Relaxed structures: B3NP2

A uniaxial stress strained B3NP2 along [001]. Positive strain is tensile. Indices refer to the conventional cell of the ordered crystal (Imm2). The atoms and the rest of the lattice relaxed, so that the only stress is the imposed one.

B3NP2 (Imm2), relaxed in r2SCAN (VASP):
{"group": "Imm2", "cell": {"a": 3.009, "b": 9.035, "c": 4.244}, "sites": [["B", "2a", 0, 0, 0.0512], ["B", "4d", 0, 0.3557, 0.9704], ["N", "2b", 0, 0.5, 0.7585], ["P", "4d", 0, 0.1639, 0.7497]]}

B3NP2 (Imm2), +1.2% uniaxial strain along [001], relaxed in r2SCAN (VASP):
{"group": "Imm2", "cell": {"a": 3.003, "b": 9.014, "c": 4.295}, "sites": [["B", "2a", 0, 0, 0.9489], ["B", "4d", 0, 0.3557, 0.0295], ["N", "2b", 0, 0.5, 0.2411], ["P", "4d", 0, 0.1638, 0.2505]]}

B3NP2 (Imm2), +1.2% uniaxial strain along [001], relaxed in PBEsol (Quantum ESPRESSO):
{"group": "Imm2", "cell": {"a": 2.985, "b": 8.988, "c": 4.285}, "sites": [["B", "2a", 0, 0, 0.0542], ["B", "4d", 0, 0.3563, 0.9688], ["N", "2b", 0, 0.5, 0.7579], ["P", "4d", 0, 0.1637, 0.7501]]}

B3NP2 (Imm2), +2.4% uniaxial strain along [001], relaxed in r2SCAN (VASP):
{"group": "Imm2", "cell": {"a": 2.998, "b": 8.995, "c": 4.346}, "sites": [["B", "2a", 0, 0, 0.0509], ["B", "4d", 0, 0.3556, 0.9706], ["N", "2b", 0, 0.5, 0.7592], ["P", "4d", 0, 0.1637, 0.7494]]}

B3NP2 (Imm2), +2.4% uniaxial strain along [001], relaxed in PBEsol (Quantum ESPRESSO):
{"group": "Imm2", "cell": {"a": 2.979, "b": 8.966, "c": 4.336}, "sites": [["B", "2a", 0, 0, 0.0541], ["B", "4d", 0, 0.3563, 0.9689], ["N", "2b", 0, 0.5, 0.7582], ["P", "4d", 0, 0.1636, 0.7499]]}

B3NP2 (Imm2), +3.6% uniaxial strain along [001], relaxed in r2SCAN (VASP):
{"group": "Imm2", "cell": {"a": 2.993, "b": 8.977, "c": 4.397}, "sites": [["B", "2a", 0, 0, 0.9492], ["B", "4d", 0, 0.3555, 0.0294], ["N", "2b", 0, 0.5, 0.2404], ["P", "4d", 0, 0.1637, 0.2508]]}

B3NP2 (Imm2), +3.6% uniaxial strain along [001], relaxed in PBEsol (Quantum ESPRESSO):
{"group": "Imm2", "cell": {"a": 2.974, "b": 8.946, "c": 4.387}, "sites": [["B", "2a", 0, 0, 0.054], ["B", "4d", 0, 0.3562, 0.969], ["N", "2b", 0, 0.5, 0.7585], ["P", "4d", 0, 0.1635, 0.7497]]}

B3NP2 (Imm2), +3.6% uniaxial strain along [001], other dimensions held, relaxed in r2SCAN (VASP):
{"group": "Imm2", "cell": {"a": 3.009, "b": 9.036, "c": 4.397}, "sites": [["B", "2a", 0, 0, 0.0503], ["B", "4d", 0, 0.3556, 0.9708], ["N", "2b", 0, 0.5, 0.76], ["P", "4d", 0, 0.1637, 0.7491]]}

B3NP2 (Imm2), +3.6% uniaxial strain along [001], other dimensions held, relaxed in PBEsol (Quantum ESPRESSO):
{"group": "Imm2", "cell": {"a": 2.992, "b": 9.011, "c": 4.387}, "sites": [["B", "2a", 0, 0, 0.0535], ["B", "4d", 0, 0.3563, 0.9691], ["N", "2b", 0, 0.5, 0.7591], ["P", "4d", 0, 0.1636, 0.7496]]}
